Relaxed structures: Mo4S3Se2Te3

In Mo4S3Se2Te3, one Se atom in 4 (site 2 of 2) was replaced by P or Br. All runs used one cell of 24 atoms, in which the atoms and the lattice relaxed.

Mo4S3Se2Te3 (Pm), relaxed in r2SCAN+rVV10:
{"group": "Pm", "cell": {"a": 5.754, "b": 3.343, "c": 13.539, "beta": 92.64}, "sites": [["Mo", "1a", 0.5173, 0, 0.2478], ["Mo", "1a", 0.8237, 0, 0.751], ["Mo", "1b", 0.0308, 0.5, 0.2484], ["Mo", "1b", 0.2942, 0.5, 0.7508], ["S", "1b", 0.37, 0.5, 0.3576], ["S", "1b", 0.9617, 0.5, 0.6384], ["S", "1b", 0.9862, 0.5, 0.8644], ["Se", "1a", 0.8448, 0, 0.129], ["Se", "1b", 0.3443, 0.5, 0.1234], ["Te", "1a", 0.4625, 0, 0.6139], ["Te", "1a", 0.4926, 0, 0.887], ["Te", "1a", 0.8719, 0, 0.3882]]}

Mo4S3Se2Te3 (Pm), relaxed in rVV10:
{"group": "Pm", "cell": {"a": 5.834, "b": 3.395, "c": 13.543, "beta": 92.95}, "sites": [["Mo", "1a", 0.0319, 0, 0.2488], ["Mo", "1a", 0.2928, 0, 0.7506], ["Mo", "1b", 0.5185, 0.5, 0.248], ["Mo", "1b", 0.823, 0.5, 0.7509], ["S", "1a", 0.3727, 0, 0.359], ["S", "1a", 0.959, 0, 0.6369], ["S", "1a", 0.9865, 0, 0.8659], ["Se", "1a", 0.3435, 0, 0.1213], ["Se", "1b", 0.8446, 0.5, 0.1272], ["Te", "1b", 0.4595, 0.5, 0.6113], ["Te", "1b", 0.4931, 0.5, 0.889], ["Te", "1b", 0.875, 0.5, 0.391]]}

P substituting for Se (site 2 of 2) in Mo4S3Se2Te3 (Pm), 1 in 4, relaxed in r2SCAN+rVV10:
24
Lattice="-5.7605 -3.3535 0.1798 5.7605 -3.3535 -0.1798 -0.4335 -3.3535 13.282" pbc="T T T"
Se 1.859 -3.358 1.491
Se -1.008 -5.03 1.665
Se -3.902 -3.349 1.671
P -1.026 -1.677 1.856
Mo 2.839 -5.03 3.14
Mo 0.013 -6.724 3.227
Mo 0.013 -3.336 3.227
Mo -2.928 -5.03 3.301
S 1.961 -3.336 4.637
S -3.8 -3.371 4.816
Te 4.839 -5.03 4.993
Te -0.925 -5.03 5.145
Te 2.405 -5.03 8.087
Te -3.348 -5.03 8.262
S -0.479 -6.71 8.506
S -0.479 -3.351 8.506
Mo 1.411 -6.713 9.968
Mo -1.294 -5.03 10.049
Mo -1.297 -8.384 10.053
Mo -4.349 -6.701 10.148
S -0.386 -6.707 11.553
S -0.386 -3.353 11.553
Te 2.518 -5.03 11.757
Te -3.213 -5.03 11.955

P substituting for Se (site 2 of 2) in Mo4S3Se2Te3 (Pm), 1 in 4, relaxed in rVV10:
24
Lattice="-5.8395 -3.4063 0.2066 5.8395 -3.4063 -0.2066 -0.5004 -3.4063 13.3124" pbc="T T T"
Se 1.868 -3.411 1.473
Se -1.032 -5.109 1.674
Se -3.971 -3.402 1.68
P -1.049 -1.703 1.867
Mo 2.875 -5.109 3.151
Mo 0.006 -6.834 3.256
Mo -2.975 -5.109 3.341
Mo 0.006 -3.385 3.256
S 1.989 -3.389 4.666
S -3.85 -3.424 4.872
Te 4.907 -5.109 5.036
Te -0.934 -5.109 5.21
Te 2.374 -5.109 8.044
Te -3.457 -5.109 8.245
S -0.549 -6.815 8.495
S -0.549 -3.404 8.495
Mo 1.375 -6.82 9.963
Mo -1.369 -8.516 10.063
Mo -1.365 -5.109 10.059
Mo -4.464 -6.805 10.169
S -0.44 -6.813 11.576
S -0.44 -3.406 11.576
Te 2.503 -5.109 11.78
Te -3.305 -5.109 12.008

Br substituting for Se (site 2 of 2) in Mo4S3Se2Te3 (Pm), 1 in 4, relaxed in r2SCAN+rVV10:
24
Lattice="-5.788 -3.3435 0.1149 5.788 -3.3435 -0.1149 -0.2639 -3.3435 13.4945" pbc="T T T"
Se 1.962 -3.335 1.611
Se -3.826 -3.352 1.726
Br -0.943 -1.672 1.691
Se -0.945 -5.015 1.791
Mo 2.84 -5.015 3.289
Mo 0.156 -6.664 3.352
Mo -2.91 -5.015 3.418
Mo 0.156 -3.367 3.352
S 2.017 -3.357 4.82
S -3.771 -3.33 4.935
Te 4.9 -5.015 5.108
Te -0.868 -5.015 5.253
Te 2.547 -5.015 8.232
Te -3.244 -5.015 8.351
S -0.361 -6.687 8.612
S -0.361 -3.344 8.612
Mo 1.512 -6.684 10.099
Mo -1.195 -8.359 10.153
Mo -4.276 -6.69 10.214
Mo -1.196 -5.015 10.153
S -0.302 -6.686 11.672
S -0.302 -3.345 11.672
Te 2.625 -5.015 11.91
Te -3.169 -5.015 12.021

Br substituting for Se (site 2 of 2) in Mo4S3Se2Te3 (Pm), 1 in 4, relaxed in rVV10:
24
Lattice="-5.8638 -3.3949 0.1307 5.8638 -3.3949 -0.1307 -0.304 -3.3949 13.5128" pbc="T T T"
Se 1.997 -3.387 1.58
Se -3.867 -3.403 1.711
Br -0.944 -1.697 1.664
Se -0.945 -5.092 1.771
Mo 2.897 -5.092 3.288
Mo 0.169 -6.769 3.362
Mo -2.933 -5.092 3.434
Mo 0.169 -3.416 3.362
S 2.065 -3.409 4.84
S -3.799 -3.381 4.971
Te 4.987 -5.092 5.141
Te -0.86 -5.092 5.301
Te 2.524 -5.092 8.202
Te -3.343 -5.092 8.336
S -0.424 -6.79 8.605
S -0.424 -3.395 8.605
Mo 1.479 -6.787 10.105
Mo -1.26 -8.487 10.169
Mo -4.385 -6.793 10.235
Mo -1.261 -5.092 10.169
S -0.354 -6.788 11.708
S -0.354 -3.396 11.708
Te 2.611 -5.092 11.944
Te -3.259 -5.092 12.071
